Relaxed structures: BaO

In BaO, one Ba atom in 18 was replaced by Gd or Lu. All runs used one cell of 36 atoms, in which the atoms and the lattice relaxed.

BaO (P63/mmc), relaxed in PBEsol (our DFT code):
{"group": "P6_3/mmc", "cell": {"a": 3.746, "c": 6.538}, "sites": [["Ba", "2c", "1/3", "2/3", 0.25], ["O", "2a", 0, 0, 0]]}

BaO (P63/mmc), relaxed in vdW-DF2 (SIESTA):
{"group": "P6_3/mmc", "cell": {"a": 3.902, "c": 6.797}, "sites": [["Ba", "2c", "1/3", "2/3", 0.25], ["O", "2a", 0, 0, 0]]}

Gd substituting for Ba in BaO (P63/mmc), 1 in 18, spin-polarized, relaxed in PBEsol (our DFT code):
{"group": "R3m", "cell": {"a": 11.181, "c": 19.478}, "sites": [["Ba", "3a", 0, 0, 0.0264], ["Ba", "3a", 0, 0, 0.3625], ["Ba", "9b", 0.1097, 0.2194, 0.5304], ["Ba", "9b", 0.1099, 0.2198, 0.8589], ["Ba", "9b", 0.1103, 0.2207, 0.1946], ["Ba", "18c", 0.0004, 0.3353, 0.3612], ["Gd", "3a", 0, 0, 0.6945], ["O", "9b", 0.1935, 0.0968, 0.6177], ["O", "9b", 0.194, 0.097, 0.7689], ["O", "9b", 0.2182, 0.1091, 0.111], ["O", "9b", 0.221, 0.4421, 0.1142], ["O", "9b", 0.2213, 0.4425, 0.6087], ["O", "9b", 0.2214, 0.1107, 0.2788]]}

Gd substituting for Ba in BaO (P63/mmc), 1 in 18, spin-polarized, relaxed in r2SCAN (VASP):
{"group": "R3m", "cell": {"a": 11.302, "c": 19.697}, "sites": [["Ba", "3a", 0, 0, 0.3599], ["Ba", "3a", 0, 0, 0.6959], ["Ba", "9b", 0.1097, 0.2195, 0.8637], ["Ba", "9b", 0.1099, 0.2198, 0.1922], ["Ba", "9b", 0.1103, 0.2206, 0.5281], ["Ba", "18c", 0.0004, 0.3353, 0.6946], ["Gd", "3a", 0, 0, 0.0278], ["O", "9b", 0.1931, 0.0966, 0.9512], ["O", "9b", 0.1935, 0.0967, 0.1019], ["O", "9b", 0.2184, 0.1092, 0.4443], ["O", "9b", 0.2212, 0.4423, 0.4476], ["O", "9b", 0.2214, 0.4428, 0.9419], ["O", "9b", 0.2217, 0.1109, 0.6121]]}

Gd substituting for Ba in BaO (P63/mmc), 1 in 18, spin-polarized, relaxed in HSE06 (our DFT code):
{"group": "R3m", "cell": {"a": 11.297, "c": 19.645}, "sites": [["Ba", "3a", 0, 0, 0.0263], ["Ba", "3a", 0, 0, 0.3624], ["Ba", "9b", 0.1093, 0.2186, 0.5309], ["Ba", "9b", 0.11, 0.2199, 0.8588], ["Ba", "9b", 0.1101, 0.2202, 0.1944], ["Ba", "18c", 0.0005, 0.3354, 0.3611], ["Gd", "3a", 0, 0, 0.6949], ["O", "9b", 0.1932, 0.0966, 0.7687], ["O", "9b", 0.1932, 0.0966, 0.618], ["O", "9b", 0.2184, 0.1092, 0.1107], ["O", "9b", 0.221, 0.4421, 0.1144], ["O", "9b", 0.2214, 0.4427, 0.6086], ["O", "9b", 0.2214, 0.1107, 0.2787]]}

Lu substituting for Ba in BaO (P63/mmc), 1 in 18, spin-polarized, relaxed in PBEsol (our DFT code):
{"group": "R3m", "cell": {"a": 11.17, "c": 19.426}, "sites": [["Ba", "3a", 0, 0, 0.3594], ["Ba", "3a", 0, 0, 0.6962], ["Ba", "9b", 0.109, 0.218, 0.8649], ["Ba", "9b", 0.1093, 0.2187, 0.1912], ["Ba", "9b", 0.1102, 0.2203, 0.528], ["Ba", "18c", 0.0011, 0.3361, 0.6946], ["Lu", "3a", 0, 0, 0.028], ["O", "9b", 0.1879, 0.0939, 0.9527], ["O", "9b", 0.1881, 0.094, 0.0999], ["O", "9b", 0.2177, 0.1088, 0.4443], ["O", "9b", 0.221, 0.4419, 0.4483], ["O", "9b", 0.2213, 0.4426, 0.9415], ["O", "9b", 0.2215, 0.1108, 0.6123]]}

Lu substituting for Ba in BaO (P63/mmc), 1 in 18, spin-polarized, relaxed in r2SCAN (VASP):
{"group": "R3m", "cell": {"a": 11.288, "c": 19.647}, "sites": [["Ba", "3a", 0, 0, 0.0259], ["Ba", "3a", 0, 0, 0.3629], ["Ba", "9b", 0.109, 0.2179, 0.5317], ["Ba", "9b", 0.1094, 0.2187, 0.8578], ["Ba", "9b", 0.1101, 0.2202, 0.1946], ["Ba", "18c", 0.0013, 0.3362, 0.3612], ["Lu", "3a", 0, 0, 0.6948], ["O", "9b", 0.1876, 0.0938, 0.6197], ["O", "9b", 0.1878, 0.0939, 0.7666], ["O", "9b", 0.218, 0.109, 0.1108], ["O", "9b", 0.221, 0.442, 0.115], ["O", "9b", 0.2213, 0.4425, 0.6081], ["O", "9b", 0.2215, 0.1107, 0.2789]]}

Lu substituting for Ba in BaO (P63/mmc), 1 in 18, spin-polarized, relaxed in vdW-DF2 (SIESTA):
{"group": "R3m", "cell": {"a": 11.64, "c": 20.227}, "sites": [["Ba", "3a", 0, 0, 0.0259], ["Ba", "3a", 0, 0, 0.3626], ["Ba", "9b", 0.1088, 0.2175, 0.532], ["Ba", "9b", 0.1098, 0.2195, 0.8584], ["Ba", "9b", 0.1101, 0.2202, 0.194], ["Ba", "18c", 0.0013, 0.3317, 0.6944], ["Lu", "3a", 0, 0, 0.6964], ["O", "9b", 0.1877, 0.0939, 0.7669], ["O", "9b", 0.19, 0.095, 0.6195], ["O", "9b", 0.2185, 0.1093, 0.1106], ["O", "9b", 0.2212, 0.4424, 0.1148], ["O", "9b", 0.2214, 0.4427, 0.608], ["O", "9b", 0.2217, 0.1108, 0.2787]]}
